Relaxed structures: Co3NiGe4

In Co3NiGe4, every Ni atom was replaced by Pd, Ir or Pt. Each began in the structure of Co3NiGe4, and the atoms and the lattice relaxed within its symmetry.

Co3NiGe4 (C2/m), relaxed in r2SCAN:
{"group": "C2/m", "cell": {"a": 11.651, "b": 3.766, "c": 4.838, "beta": 100.99}, "sites": [["Co", "2c", 0, 0, 0.5], ["Co", "4i", 0.1949, 0, 0.3247], ["Ge", "4i", 0.0717, 0.5, 0.295], ["Ge", "4i", 0.1882, 0, 0.8194], ["Ni", "2a", 0, 0, 0]]}

Co3NiGe4 (C2/m), relaxed in PBEsol:
{"group": "C2/m", "cell": {"a": 11.557, "b": 3.764, "c": 4.831, "beta": 101.15}, "sites": [["Co", "2c", 0, 0, 0.5], ["Co", "4i", 0.1969, 0, 0.326], ["Ge", "4i", 0.0727, 0.5, 0.2963], ["Ge", "4i", 0.1874, 0, 0.8201], ["Ni", "2a", 0, 0, 0]]}

Co3NiGe4 (C2/m), relaxed in r2SCAN+rVV10:
{"group": "C2/m", "cell": {"a": 11.587, "b": 3.759, "c": 4.827, "beta": 101.11}, "sites": [["Co", "2c", 0, 0, 0.5], ["Co", "4i", 0.1957, 0, 0.3254], ["Ge", "4i", 0.0721, 0.5, 0.2957], ["Ge", "4i", 0.1882, 0, 0.8202], ["Ni", "2a", 0, 0, 0]]}

Co3NiGe4 (C2/m), relaxed in HSE06:
{"group": "C2/m", "cell": {"a": 11.628, "b": 3.733, "c": 4.827, "beta": 100.76}, "sites": [["Co", "2c", 0, 0, 0.5], ["Co", "4i", 0.1945, 0, 0.3258], ["Ge", "4i", 0.0745, 0.5, 0.2981], ["Ge", "4i", 0.1872, 0, 0.8185], ["Ni", "2a", 0, 0, 0]]}

Co3NiGe4 (C2/m), relaxed in HSE12s:
{"group": "C2/m", "cell": {"a": 11.575, "b": 3.718, "c": 4.819, "beta": 100.2}, "sites": [["Co", "2c", 0, 0, 0.5], ["Co", "4i", 0.1937, 0, 0.3276], ["Ge", "4i", 0.0738, 0.5, 0.2959], ["Ge", "4i", 0.1865, 0, 0.8184], ["Ni", "2a", 0, 0, 0]]}

Co3PdGe4 (C2/m), relaxed in r2SCAN:
{"group": "C2/m", "cell": {"a": 11.673, "b": 3.804, "c": 5.044, "beta": 102.09}, "sites": [["Co", "2c", 0, 0, 0.5], ["Co", "4i", 0.2076, 0, 0.3292], ["Ge", "4i", 0.09, 0.5, 0.352], ["Ge", "4i", 0.1893, 0, 0.8249], ["Pd", "2a", 0, 0, 0]]}

Co3PdGe4 (C2/m), relaxed in PBEsol:
{"group": "C2/m", "cell": {"a": 11.63, "b": 3.795, "c": 5.023, "beta": 102.16}, "sites": [["Co", "2c", 0, 0, 0.5], ["Co", "4i", 0.208, 0, 0.3298], ["Ge", "4i", 0.0885, 0.5, 0.3472], ["Ge", "4i", 0.1888, 0, 0.8241], ["Pd", "2a", 0, 0, 0]]}

Co3PdGe4 (C2/m), relaxed in r2SCAN+rVV10:
{"group": "C2/m", "cell": {"a": 11.626, "b": 3.795, "c": 5.027, "beta": 102.18}, "sites": [["Co", "2c", 0, 0, 0.5], ["Co", "4i", 0.208, 0, 0.3294], ["Ge", "4i", 0.0895, 0.5, 0.3506], ["Ge", "4i", 0.1895, 0, 0.8251], ["Pd", "2a", 0, 0, 0]]}

Co3PdGe4 (C2/m), relaxed in HSE06:
{"group": "C2/m", "cell": {"a": 11.749, "b": 3.735, "c": 5.04, "beta": 100.23}, "sites": [["Co", "2c", 0, 0, 0.5], ["Co", "4i", 0.1998, 0, 0.3306], ["Ge", "4i", 0.0858, 0.5, 0.3362], ["Ge", "4i", 0.1893, 0, 0.8179], ["Pd", "2a", 0, 0, 0]]}

Co3PdGe4 (C2/m), relaxed in HSE12s:
{"group": "C2/m", "cell": {"a": 11.709, "b": 3.706, "c": 5.058, "beta": 99.64}, "sites": [["Co", "2c", 0, 0, 0.5], ["Co", "4i", 0.1988, 0, 0.3323], ["Ge", "4i", 0.085, 0.5, 0.3325], ["Ge", "4i", 0.1892, 0, 0.8172], ["Pd", "2a", 0, 0, 0]]}

Co3IrGe4 (C2/m), relaxed in PBEsol:
{"group": "C2/m", "cell": {"a": 11.654, "b": 3.741, "c": 5.059, "beta": 99.55}, "sites": [["Co", "2c", 0, 0, 0.5], ["Co", "4i", 0.2018, 0, 0.3334], ["Ge", "4i", 0.0785, 0.5, 0.3119], ["Ge", "4i", 0.1863, 0, 0.8165], ["Ir", "2a", 0, 0, 0]]}

Co3IrGe4 (C2/m), relaxed in r2SCAN+rVV10:
{"group": "C2/m", "cell": {"a": 11.681, "b": 3.729, "c": 5.064, "beta": 99.2}, "sites": [["Co", "2c", 0, 0, 0.5], ["Co", "4i", 0.2007, 0, 0.3332], ["Ge", "4i", 0.0781, 0.5, 0.3108], ["Ge", "4i", 0.1865, 0, 0.8166], ["Ir", "2a", 0, 0, 0]]}

Co3IrGe4 (C2/m), relaxed in HSE06:
{"group": "C2/m", "cell": {"a": 11.759, "b": 3.693, "c": 5.08, "beta": 97.99}, "sites": [["Co", "2c", 0, 0, 0.5], ["Co", "4i", 0.1972, 0, 0.3335], ["Ge", "4i", 0.0766, 0.5, 0.3049], ["Ge", "4i", 0.1849, 0, 0.8099], ["Ir", "2a", 0, 0, 0]]}

Co3IrGe4 (C2/m), relaxed in HSE12s:
{"group": "C2/m", "cell": {"a": 11.776, "b": 3.656, "c": 5.099, "beta": 97.74}, "sites": [["Co", "2c", 0, 0, 0.5], ["Co", "4i", 0.1964, 0, 0.3346], ["Ge", "4i", 0.0765, 0.5, 0.3039], ["Ge", "4i", 0.1835, 0, 0.8087], ["Ir", "2a", 0, 0, 0]]}

Co3PtGe4 (C2/m), relaxed in PBEsol:
{"group": "C2/m", "cell": {"a": 11.688, "b": 3.786, "c": 5.039, "beta": 101.07}, "sites": [["Co", "2c", 0, 0, 0.5], ["Co", "4i", 0.2035, 0, 0.3298], ["Ge", "4i", 0.0855, 0.5, 0.3391], ["Ge", "4i", 0.1892, 0, 0.82], ["Pt", "2a", 0, 0, 0]]}

Co3PtGe4 (C2/m), relaxed in r2SCAN+rVV10:
{"group": "C2/m", "cell": {"a": 11.692, "b": 3.775, "c": 5.046, "beta": 100.86}, "sites": [["Co", "2c", 0, 0, 0.5], ["Co", "4i", 0.2029, 0, 0.3297], ["Ge", "4i", 0.0856, 0.5, 0.339], ["Ge", "4i", 0.1897, 0, 0.8206], ["Pt", "2a", 0, 0, 0]]}

Co3PtGe4 (C2/m), relaxed in HSE06:
{"group": "C2/m", "cell": {"a": 11.755, "b": 3.721, "c": 5.081, "beta": 99.59}, "sites": [["Co", "2c", 0, 0, 0.5], ["Co", "4i", 0.1992, 0, 0.3305], ["Ge", "4i", 0.0838, 0.5, 0.3315], ["Ge", "4i", 0.1893, 0, 0.8159], ["Pt", "2a", 0, 0, 0]]}

Co3PtGe4 (C2/m), relaxed in HSE12s:
{"group": "C2/m", "cell": {"a": 11.72, "b": 3.69, "c": 5.1, "beta": 99.19}, "sites": [["Co", "2c", 0, 0, 0.5], ["Co", "4i", 0.1987, 0, 0.3317], ["Ge", "4i", 0.0836, 0.5, 0.3292], ["Ge", "4i", 0.189, 0, 0.816], ["Pt", "2a", 0, 0, 0]]}

Co3PtGe4 (C2/m), held on the lattice of Co3NiGe4, relaxed in r2SCAN:
{"group": "C2/m", "cell": {"a": 11.648, "b": 3.766, "c": 4.839, "beta": 101.02}, "sites": [["Co", "2c", 0, 0, 0.5], ["Co", "4i", 0.2047, 0, 0.3306], ["Ge", "4i", 0.0873, 0.5, 0.3434], ["Ge", "4i", 0.1899, 0, 0.8234], ["Pt", "2a", 0, 0, 0]]}

Co3PtGe4 (C2/m), held on the lattice of Co3NiGe4, relaxed in PBEsol:
{"group": "C2/m", "cell": {"a": 11.557, "b": 3.764, "c": 4.831, "beta": 101.15}, "sites": [["Co", "2c", 0, 0, 0.5], ["Co", "4i", 0.2059, 0, 0.3306], ["Ge", "4i", 0.0871, 0.5, 0.3428], ["Ge", "4i", 0.1896, 0, 0.823], ["Pt", "2a", 0, 0, 0]]}

Co3PtGe4 (C2/m), held on the lattice of Co3NiGe4, relaxed in r2SCAN+rVV10:
{"group": "C2/m", "cell": {"a": 11.585, "b": 3.76, "c": 4.826, "beta": 101.13}, "sites": [["Co", "2c", 0, 0, 0.5], ["Co", "4i", 0.2057, 0, 0.3308], ["Ge", "4i", 0.0875, 0.5, 0.3438], ["Ge", "4i", 0.19, 0, 0.8239], ["Pt", "2a", 0, 0, 0]]}

Co3PtGe4 (C2/m), held on the lattice of Co3NiGe4, relaxed in HSE06:
{"group": "C2/m", "cell": {"a": 11.629, "b": 3.734, "c": 4.826, "beta": 100.77}, "sites": [["Co", "2c", 0, 0, 0.5], ["Co", "4i", 0.2016, 0, 0.3319], ["Ge", "4i", 0.0866, 0.5, 0.3383], ["Ge", "4i", 0.1898, 0, 0.8224], ["Pt", "2a", 0, 0, 0]]}

Co3PtGe4 (C2/m), held on the lattice of Co3NiGe4, relaxed in HSE12s:
{"group": "C2/m", "cell": {"a": 11.577, "b": 3.717, "c": 4.819, "beta": 100.18}, "sites": [["Co", "2c", 0, 0, 0.5], ["Co", "4i", 0.2002, 0, 0.3335], ["Ge", "4i", 0.086, 0.5, 0.3356], ["Ge", "4i", 0.19, 0, 0.8225], ["Pt", "2a", 0, 0, 0]]}
